Relaxed structures: Mg3Pt12Ge

One point defect at a time was put into Mg3Pt12Ge: Ge-on-Pt antisite (site 2 of 5); Mg-on-Pt antisite (site 3 of 5). The perfect cell has 32 atoms. Its lattice was held, and the atoms relaxed.

Mg3Pt12Ge (P4/mmm), relaxed in r2SCAN+D3(BJ)-ATM:
{"group": "P4/mmm", "cell": {"a": 3.912, "c": 15.741}, "sites": [["Ge", "1b", 0, 0, 0.5], ["Mg", "1a", 0, 0, 0], ["Mg", "2g", 0, 0, 0.2487], ["Pt", "1c", 0.5, 0.5, 0], ["Pt", "1d", 0.5, 0.5, 0.5], ["Pt", "2h", 0.5, 0.5, 0.25], ["Pt", "4i", 0, 0.5, 0.1247], ["Pt", "4i", 0, 0.5, 0.3748]]}

A neutral Ge-on-Pt antisite (site 2 of 5) in Mg3Pt12Ge (P4/mmm), 32-atom cell, relaxed in r2SCAN:
{"group": "I4/mmm", "cell": {"a": 5.544, "c": 31.549}, "sites": [["Ge", "2b", 0, 0, 0.5], ["Ge", "4c", 0, 0.5, 0], ["Mg", "4d", 0, 0.5, 0.25], ["Mg", "8g", 0, 0.5, 0.1258], ["Pt", "2a", 0, 0, 0], ["Pt", "4e", 0, 0, 0.1243], ["Pt", "4e", 0, 0, 0.25], ["Pt", "4e", 0, 0, 0.3755], ["Pt", "16m", 0.2483, 0.2483, 0.4397], ["Pt", "16m", 0.2498, 0.2498, 0.1878]]}

A neutral Ge-on-Pt antisite (site 2 of 5) in Mg3Pt12Ge (P4/mmm), 32-atom cell, relaxed in PBEsol:
{"group": "I4/mmm", "cell": {"a": 5.52, "c": 31.386}, "sites": [["Ge", "2b", 0, 0, 0.5], ["Ge", "4c", 0, 0.5, 0], ["Mg", "4d", 0, 0.5, 0.25], ["Mg", "8g", 0, 0.5, 0.1258], ["Pt", "2a", 0, 0, 0], ["Pt", "4e", 0, 0, 0.1244], ["Pt", "4e", 0, 0, 0.25], ["Pt", "4e", 0, 0, 0.3756], ["Pt", "16m", 0.2486, 0.2486, 0.4395], ["Pt", "16m", 0.2499, 0.2499, 0.1878]]}

A neutral Ge-on-Pt antisite (site 2 of 5) in Mg3Pt12Ge (P4/mmm), 32-atom cell, relaxed in r2SCAN+D3(BJ)-ATM:
{"group": "I4/mmm", "cell": {"a": 5.532, "c": 31.481}, "sites": [["Ge", "2b", 0, 0, 0.5], ["Ge", "4c", 0, 0.5, 0], ["Mg", "4d", 0, 0.5, 0.25], ["Mg", "8g", 0, 0.5, 0.1258], ["Pt", "2a", 0, 0, 0], ["Pt", "4e", 0, 0, 0.1243], ["Pt", "4e", 0, 0, 0.25], ["Pt", "4e", 0, 0, 0.3755], ["Pt", "16m", 0.2482, 0.2482, 0.4397], ["Pt", "16m", 0.2498, 0.2498, 0.1877]]}

A neutral Mg-on-Pt antisite (site 3 of 5) in Mg3Pt12Ge (P4/mmm), 32-atom cell, relaxed in r2SCAN:
{"group": "I4mm", "cell": {"a": 5.544, "c": 31.549}, "sites": [["Ge", "4b", 0, 0.5, 0.251], ["Mg", "2a", 0, 0, 0.3745], ["Mg", "4b", 0, 0.5, 0.1246], ["Mg", "4b", 0, 0.5, 0.3757], ["Mg", "4b", 0, 0.5, 0.4998], ["Pt", "2a", 0, 0, 0.0007], ["Pt", "2a", 0, 0, 0.1248], ["Pt", "2a", 0, 0, 0.2504], ["Pt", "2a", 0, 0, 0.4993], ["Pt", "2a", 0, 0, 0.6249], ["Pt", "2a", 0, 0, 0.7485], ["Pt", "2a", 0, 0, 0.8751], ["Pt", "8c", 0.2491, 0.2491, 0.4371], ["Pt", "8c", 0.2492, 0.2492, 0.1871], ["Pt", "8c", 0.2496, 0.2496, 0.5625], ["Pt", "8c", 0.2499, 0.2499, 0.3132]]}

A neutral Mg-on-Pt antisite (site 3 of 5) in Mg3Pt12Ge (P4/mmm), 32-atom cell, relaxed in PBEsol:
{"group": "I4mm", "cell": {"a": 5.52, "c": 31.386}, "sites": [["Ge", "4b", 0, 0.5, 0.2506], ["Mg", "2a", 0, 0, 0.3746], ["Mg", "4b", 0, 0.5, 0], ["Mg", "4b", 0, 0.5, 0.1245], ["Mg", "4b", 0, 0.5, 0.3756], ["Pt", "2a", 0, 0, 0.0008], ["Pt", "2a", 0, 0, 0.1249], ["Pt", "2a", 0, 0, 0.2504], ["Pt", "2a", 0, 0, 0.4993], ["Pt", "2a", 0, 0, 0.6251], ["Pt", "2a", 0, 0, 0.7486], ["Pt", "2a", 0, 0, 0.875], ["Pt", "8c", 0.2493, 0.2493, 0.1873], ["Pt", "8c", 0.2495, 0.2495, 0.4374], ["Pt", "8c", 0.2495, 0.2495, 0.5625], ["Pt", "8c", 0.2499, 0.2499, 0.8128]]}

A neutral Mg-on-Pt antisite (site 3 of 5) in Mg3Pt12Ge (P4/mmm), 32-atom cell, relaxed in r2SCAN+D3(BJ)-ATM:
{"group": "I4mm", "cell": {"a": 5.532, "c": 31.481}, "sites": [["Ge", "4b", 0, 0.5, 0.251], ["Mg", "2a", 0, 0, 0.3745], ["Mg", "4b", 0, 0.5, 0.1246], ["Mg", "4b", 0, 0.5, 0.3757], ["Mg", "4b", 0, 0.5, 0.4998], ["Pt", "2a", 0, 0, 0.0007], ["Pt", "2a", 0, 0, 0.1248], ["Pt", "2a", 0, 0, 0.2504], ["Pt", "2a", 0, 0, 0.4993], ["Pt", "2a", 0, 0, 0.6249], ["Pt", "2a", 0, 0, 0.7485], ["Pt", "2a", 0, 0, 0.8751], ["Pt", "8c", 0.2491, 0.2491, 0.4371], ["Pt", "8c", 0.2493, 0.2493, 0.1871], ["Pt", "8c", 0.2496, 0.2496, 0.5625], ["Pt", "8c", 0.2498, 0.2498, 0.3132]]}
